Relaxed structures: Au3CuSn4

Films of Au3CuSn4 with (100) faces were cut to different thicknesses. Each has the bulk's composition, and bare surfaces. Indices refer to the conventional cell of the ordered crystal (C2/m). On the hexagonal axes of the simpler crystal in which Cu and Au aren't told apart, (100) is of the type {0001}. The in-plane lattice was held at the bulk's, and all atoms relaxed.

The (100) surface of Au3CuSn4 (C2/m), 5.4 Å film, relaxed in PBEsol (VASP):
8
Lattice="7.3966 0 0 0 4.3112 0 0 0 18.1943" pbc="T T F"
Au 3.772 2.156 6.562
Sn 2.544 0 7.901
Sn 6.122 2.156 7.907
Au 7.388 0 9.097
Cu 3.69 2.156 9.097
Sn 4.836 0 10.293
Sn 1.258 2.156 10.287
Au 3.609 2.156 11.633

The (100) surface of Au3CuSn4 (C2/m), 10.8 Å film, relaxed in PBEsol (VASP):
16
Lattice="7.3966 0 0 0 4.3112 0 0 0 23.5758" pbc="T T F"
Au 3.591 2.156 6.702
Sn 2.416 0 7.824
Sn 6.052 2.156 7.763
Au 7.289 0 8.911
Cu 3.594 2.156 9.278
Sn 4.789 0 10.256
Sn 1.171 2.156 10.358
Au 7.337 0 11.742
Au 3.733 2.156 11.834
Sn 2.503 0 13.218
Sn 6.281 2.156 13.32
Cu 0.08 0 14.298
Au 3.781 2.156 14.665
Sn 5.018 0 15.812
Sn 1.258 2.156 15.751
Au 0.083 0 16.874

The (100) surface of Au3CuSn4 (C2/m), 16.1 Å film, relaxed in PBEsol (VASP):
24
Lattice="7.3966 0 0 0 4.3112 0 0 0 28.9573" pbc="T T F"
Au 3.664 2.156 6.672
Sn 6.16 2.156 7.686
Sn 2.466 0 7.758
Au 7.363 0 8.909
Cu 3.639 2.156 9.224
Sn 4.857 0 10.196
Sn 1.191 2.156 10.364
Au 7.317 0 11.813
Au 3.751 2.156 11.751
Sn 2.41 0 13.114
Sn 6.226 2.156 13.233
Cu 7.38 0 14.479
Au 3.682 2.156 14.479
Sn 1.138 2.156 15.724
Sn 4.954 0 15.843
Au 0.047 0 17.144
Au 3.613 2.156 17.206
Sn 6.173 2.156 18.594
Sn 2.507 0 18.761
Cu 3.725 2.156 19.733
Au 0.001 0 20.049
Sn 4.898 0 21.199
Sn 1.204 2.156 21.271
Au 3.7 2.156 22.286
